SmMnB4 (Pbam)

The starting structure is Materials Project mp-22785.

Method
VASP relaxed the atoms and the lattice in PBE, with PBE PAW potentials (B, Mn_pv, Sm_3), a 520 eV cutoff, Gaussian smearing of 0.1 eV and 5×2×8 k-points along the computed cell's own vectors. The spins are collinear and spin–orbit coupling is left out, so no moment has an orbital part. An atom's moment is the part within a sphere round it, so the atoms' moments needn't add up to the cell's. In a test, such moments on V to Ni lay typically 0.2 to 0.4 μB from measured ordered moments. In a test, a search of spin orders like the one below ended with antiparallel spins for three in four known antiferromagnets, and with parallel ones for seven in eight ferromagnets.

Computing times, on virtual CPUs of a shared server
Method | k-points | Work | Runs | Total CPU time
PBE (VASP) | 5×2×8 | 1 cell of 24 atoms, relaxed | 4 | 2.4 h
A total includes any relaxation, mostly from another method's geometry, and further runs for band edges, spin states, other properties or references, whose cells and meshes can differ.

The 4f electrons of Sm are frozen in the core, as in Sm³⁺, so no computed moment includes theirs. By Hund's rules the free ion has 0.71 μB, from spin and orbit together, and a crystal's field can lower that. The PBE formation energy is against the pure elements, each relaxed by the same method, and has no fitted corrections. In a test on known compounds, such values lay typically 0.05 eV per atom from measured enthalpies, and over 0.18 in one case of ten. It doesn't show whether the crystal is stable against other compounds.

Structure
The crystal is orthorhombic (Pbam). Its 24-atom cell in JSON:
{"lattice_angstrom": [[5.9719, 0.0, 0.0], [0.0, 11.5571, 0.0], [0.0, 0.0, 3.4674]], "species": ["B", "B", "B", "B", "B", "B", "B", "B", "B", "B", "B", "B", "B", "B", "B", "B", "Mn", "Mn", "Mn", "Mn", "Sm", "Sm", "Sm", "Sm"], "fractional": [[0.0248, 0.689, 0.5], [0.9752, 0.311, 0.5], [0.5248, 0.811, 0.5], [0.4752, 0.189, 0.5], [0.3889, 0.0455, 0.5], [0.6111, 0.9545, 0.5], [0.8889, 0.4545, 0.5], [0.1111, 0.5455, 0.5], [0.2773, 0.3177, 0.5], [0.7227, 0.6823, 0.5], [0.7773, 0.1823, 0.5], [0.2227, 0.8177, 0.5], [0.3593, 0.4674, 0.5], [0.6407, 0.5326, 0.5], [0.8593, 0.0326, 0.5], [0.1407, 0.9674, 0.5], [0.3743, 0.9171, 0.0], [0.6257, 0.0829, 0.0], [0.8743, 0.5829, 0.0], [0.1257, 0.4171, 0.0], [0.3751, 0.6506, 0.0], [0.6249, 0.3494, 0.0], [0.8751, 0.8494, 0.0], [0.1249, 0.1506, 0.0]]}

Spin moments in μB, without the 4f electrons of Sm, in the same order of atoms:
PBE: −0.01 −0.01 −0.01 −0.01 −0.02 −0.02 −0.02 −0.02 −0.02 −0.02 −0.02 −0.02 −0.01 −0.01 −0.01 −0.01 1.04 1.04 1.04 1.04 −0.03 −0.03 −0.03 −0.03

Results
Net spin moment of the 24-atom cell, without the 4f electrons of Sm: PBE gives 3.77 μB
Formation energy: PBE gives −0.568 eV/atom
Volume: PBE gives 9.97 Å³ per atom

In PBE the state given has parallel spins, and no gap or one of under 0.1 eV. Its spins started with sizes of 4 μB on Mn. The crystal was first relaxed from a start with parallel spins, and two other patterns of signs were then tried at that geometry. The first state is the one given. The nearest other had antiparallel spins that cancel, and lay 5 meV per atom of Mn above it. So small a difference leaves the true order open. The relaxation kept the symmetry of the atoms and their starting spins. Any distortions of under 0.02 Å were then averaged out.

Experiment
The measured lattice constant a is 5.981 Å (Crystallography Open Database entry 1511483, 1991), while PBE gives 5.972 Å. The measured lattice constant b is 11.569 Å (Crystallography Open Database entry 1511483, 1991), while PBE gives 11.557 Å. The measured lattice constant c is 3.474 Å (Crystallography Open Database entry 1511483, 1991), while PBE gives 3.467 Å.